Co2Ag2Cu3 (R3m)

The starting structure is that of Cu (Fm-3m), with 2/7 of the Cu replaced by Co and 2/7 of the Cu replaced by Ag in one ordered arrangement.

The geometry is from PBEsol (VASP, 500 eV cutoff) under symmetry constraints. Single-point runs followed with TM (VASP). Values from the machine-learned potential PET-OMat-S and r2SCAN (VASP) follow a separate relaxation.

Computing times, on virtual CPUs of a shared Intel Xeon server
Method | k-points | One run
PBEsol (VASP) | 15×15×15 | not given
r2SCAN (VASP) | 15×15×15 | not given
TM (VASP) | 15×15×15 | not given
PET-OMat-S | n/a | under 1 s on 1 CPU
PBEsol+DMFT (w2dynamics) | 14×14×14 | 12 min on 16 CPUs
One run is the wall time to compute the 7-atom cell from scratch, at fixed geometry with those k-points, plus any analysis of its bands, orbitals and charges, which differs between methods. DMFT's k-points and times are for primitive cells, which can have fewer atoms, and one run covers its bands and all the iterations of its loop.

TM is Tao and Mo's meta-GGA, which comes from an expansion of the density matrix. The density of states is a broadened average over interpolated bands, and can be 20% or more from the value at the Fermi level itself. The spins were started parallel, and another order may lie lower.

The crystal is trigonal (R3m). Its primitive cell in POSCAR format:
Co2Ag2Cu3
1.0
-2.6255 0 0
1.3127 -2.2737 0
1.3127 0.7579 14.9643
Co Cu Ag
2 3 2
Direct
0.2755 0.1378 0.4133
0.4318 0.7159 0.1477
0.0106 0.0053 0.0159
0.1426 0.5713 0.7139
0.8539 0.4269 0.2808
0.5765 0.2882 0.8647
0.7092 0.8546 0.5638

Property | PBEsol | PET-OMat-S | r2SCAN | TM
Formation energy (eV/atom) | 0.245 | 0.239 | 0.231 | n/a
Spin moment per atom (μB) | 0.47 | n/a | 0.53 | 0.50
Volume per atom (Å³) | 12.76 | 13.40 | 13.20 | n/a
Bulk modulus (GPa) | n/a | 132 | n/a | n/a
Density of states at E_F (states/eV per atom) | 0.78 | n/a | 0.44 | 0.53

It has no band gap in PBEsol, and the states at the Fermi level are mainly Co d. Dynamical mean-field theory (PBEsol+DMFT in w2dynamics; U = 7.3 eV and J = 0.88 eV on Co d) describes the paramagnet at 600 K. Such results depend on U and J. The paramagnet is a metal whose quasiparticles are damped, so its mass enhancement is rough. It has a mass enhancement of 3.5 and unscreened d moments of up to 1.3 μB.

At 0 K, PET-OMat-S finds no imaginary vibration at the zone centre. In PBEsol it is unstable against its elements.